Crystal record: Zr2Fe2AsI (R3m)

The starting structure is that of ZrFeTe (F-43m), with Te replaced by equal parts of As and I in one ordered arrangement.

How was it computed?
GPAW relaxed the cell in PBE, with GPAW's PBE PAW data sets, plane waves to 550 eV, Gaussian smearing of 0.02 eV. That geometry also served for G0W0@PBE (VASP). A copy was also relaxed with the machine-learned potential MACE-MPA-0.

Computing times, on virtual CPUs of a shared server
Method | k-points | One run
PBE (GPAW) | 7×7×7 | 2.6 min on 4 CPUs
r2SCAN (VASP) | 7×7×7 | not given
G0W0@PBE (VASP) | 3×3×3 | not given
MACE-MPA-0 | n/a | under 1 s on 1 CPU
One run is the wall time to compute the 6-atom cell from scratch, at fixed geometry with those k-points, plus any analysis of its bands, orbitals and charges, which differs between methods.

The G0W0@PBE gap is rough, as its k-mesh is coarse. The properties listed below are for a state with no moment on Fe. Spin-orbit coupling is left out of the properties listed below, though the crystal holds I. The formation energy's elemental references include the I2 molecule.

Where are the atoms?
The crystal is trigonal (R3m). Its primitive cell in JSON:
{"lattice_angstrom": [[2.1106, 3.6556, 0.0], [-2.1106, 3.6556, 0.0], [0.0, -2.4371, 6.9497]], "species": ["Fe", "Fe", "As", "Zr", "Zr", "I"], "fractional": [[0.6262, 0.6262, 0.8786], [0.1238, 0.1238, 0.3713], [0.9997, 0.9997, 0.9992], [0.257, 0.257, 0.771], [0.743, 0.743, 0.229], [0.5003, 0.5003, 0.5009]]}

What is known of its stability?
At 0 K, MACE-MPA-0 finds no imaginary vibration in a supercell of 24 atoms.

What does the calculation predict?
Method | Band gap (eV) | Formation energy (eV/atom) | Volume per atom (Å³) | Bulk modulus (GPa)
PBE | 0.53 | −0.323 | 17.87 | n/a
G0W0@PBE | 0.24 | n/a | n/a | n/a
MACE-MPA-0 | n/a | −0.245 | 17.22 | 139

In PBE the gap is nearly direct; the valence edge is mainly Fe d; the conduction edge is mainly I s, Fe s and Zr s. r2SCAN in the program VASP disagrees on the band gap, giving 0.89 eV.